Relaxed structures: HfZr

In HfZr, every Zr atom was replaced by Al, V or Ga. Each began in the structure of HfZr, and the atoms and the lattice relaxed within its symmetry.

HfAl (P-6m2), relaxed in PBEsol (VASP):
{"group": "P-6m2", "cell": {"a": 3.012, "c": 4.837}, "sites": [["Al", "1a", 0, 0, 0], ["Hf", "1d", "1/3", "2/3", 0.5]]}

HfGa (P-6m2), relaxed in PBEsol (VASP):
{"group": "P-6m2", "cell": {"a": 3.07, "c": 4.591}, "sites": [["Ga", "1a", 0, 0, 0], ["Hf", "1d", "1/3", "2/3", 0.5]]}

HfGa (P-6m2), held on the lattice of HfZr, relaxed in PBEsol (VASP):
{"group": "P-6m2", "cell": {"a": 3.171, "c": 5.054}, "sites": [["Ga", "1a", 0, 0, 0], ["Hf", "1d", "1/3", "2/3", 0.5]]}
